MnFeNi2Pt4 (I4/mmm)

MnFeNi2Pt4 was derived from MnFeNi6 (Fm-3m; itself made from Ni3Fe by substitution) by replacing 66.7% of the Ni by Pt in an ordered pattern.

We optimised the atoms and lattice with plane-wave PBEsol in our DFT code, keeping the symmetry. We then ran LDA (VASP) on the result. For comparison we relaxed it with the machine-learned potential PET-OMat-S and r2SCAN (our DFT code).

Computing times, on virtual CPUs of a shared Intel Xeon (Granite Rapids) server
Method | k-points | One run
PBEsol (our DFT code) | 10×10×10 | 1.9 min on 4 CPUs
LDA (VASP) | 10×10×10 | not given
r2SCAN (our DFT code) | 10×10×10 | 78 s on 8 CPUs
PET-OMat-S | n/a | under 1 s on 1 CPU
One run is the wall time to compute the 8-atom cell from scratch, at fixed geometry with those k-points, plus any analysis of its bands, orbitals and charges, which differs between methods.

The density of states is a broadened average over interpolated bands, and can be 20% or more from the value at the Fermi level itself. The formation energy's elemental references include antiferromagnetic fcc Mn. Bulk MnFeNi2Pt4 was computed with parallel spins. At its relaxed geometry under PBEsol, the lower of two antiparallel starts ends about 40 meV per magnetic atom higher, and no other order was tried.

The crystal is tetragonal (I4/mmm). Its primitive cell in extended XYZ format, in Å:
8
Lattice="-2.6959 -2.6959 3.6548 -2.6959 2.6959 3.6548 -5.3918 0 0" pbc="T T T"
Mn 0 0 0
Fe -5.392 0 3.655
Pt -1.348 -1.348 1.827
Pt -1.348 1.348 1.827
Pt -4.044 1.348 1.827
Pt -4.044 -1.348 1.827
Ni -2.696 0 0
Ni -2.696 0 3.655

At 0 K, PET-OMat-S finds no imaginary vibration in a supercell of 64 atoms.

Property | PBEsol | PET-OMat-S | r2SCAN | LDA
Formation energy (eV/atom) | −0.237 | −0.270 | n/a | n/a
Spin moment per atom (μB) | 1.18 | n/a | 1.32 | 1.13
Volume per atom (Å³) | 13.28 | 13.78 | 13.67 | n/a
Bulk modulus (GPa) | n/a | 146 | n/a | n/a
Density of states within 0.4 eV of E_F (states/eV per atom) | 0.86 | n/a | 0.55 | 0.98

It has no band gap in PBEsol, and the states at the Fermi level are mainly Pt d and Ni d.